Crystal record: Gd2Ir2O5S2 (I4/mmm)

The starting structure is that of Pr2Ti2O5S2 (I4/mmm), with Pr replaced by Gd, and Ti replaced by Ir.

Method
VASP relaxed the atoms and the lattice in PBE+U, with PBE PAW potentials (O, S, Gd, Ir), a 520 eV cutoff, Gaussian smearing of 0.05 eV, U = 6 eV on Gd f and 6×6×6 k-points along the computed cell's own vectors. The spins are collinear and spin–orbit coupling is left out, so no moment has an orbital part. An atom's moment is the part within a sphere round it, so the atoms' moments needn't add up to the cell's. In a test, a search of spin orders like the one below ended with antiparallel spins for three in four known antiferromagnets, and with parallel ones for seven in eight ferromagnets.

Computing times, on virtual CPUs of a shared server
Method | k-points | Work | Runs | Total CPU time
PBE+U (VASP) | 6×6×6 | 1 cell of 11 atoms, relaxed | 6 | 6 h
A total includes any relaxation, mostly from another method's geometry, and further runs for band edges, spin states, other properties or references, whose cells and meshes can differ.

The PBE+U formation energy is against the pure elements, each relaxed by the same method. It includes the fitted corrections of Wang et al. (2021) that the Materials Project uses: −0.687 eV for each O and −0.503 eV for each S. In a test on known compounds, such values lay typically 0.05 eV per atom from measured enthalpies, and over 0.18 in one case of ten. It doesn't show whether the crystal is stable against other compounds.

Structure
The crystal is tetragonal (I4/mmm). Its 11-atom cell in JSON:
{"lattice_angstrom": [[0.0, -4.0281, 0.0], [-4.0281, 0.0, 0.0], [2.014, -2.014, -11.0015]], "species": ["O", "O", "O", "O", "O", "S", "S", "Gd", "Gd", "Ir", "Ir"], "fractional": [[0.1035, 0.3965, 0.793], [0.8965, 0.6035, 0.207], [0.0, 0.0, 0.0], [0.3965, 0.1035, 0.207], [0.6035, 0.8965, 0.793], [0.8004, 0.1996, 0.3992], [0.1996, 0.8004, 0.6008], [0.663, 0.337, 0.6741], [0.337, 0.663, 0.3259], [0.0858, 0.9142, 0.8284], [0.9142, 0.0858, 0.1716]]}

Spin moments in μB, in the same order of atoms:
PBE+U: 0.01 0.01 0.27 0.01 0.01 −0.02 −0.02 6.85 6.85 0.38 0.38

Results
Property | Method and value
Net spin moment of the 11-atom cell | PBE+U gives 15.25 μB
Formation energy | PBE+U gives −1.845 eV/atom
Volume | PBE+U gives 16.23 Å³ per atom

In PBE+U the state given has parallel spins, and no gap or one of under 0.1 eV. Its spins started with sizes of 7 μB on Gd and 1 μB on Ir. The crystal was first relaxed from a start with parallel spins, and two other patterns of signs were then tried at that geometry. The first state is the one given. The nearest other had antiparallel spins that cancel, and lay within 1 meV per atom of Gd or Ir of it, above or below. So small a difference leaves the true order open. The relaxation kept the symmetry of the atoms and their starting spins. Any distortions of under 0.02 Å were then averaged out.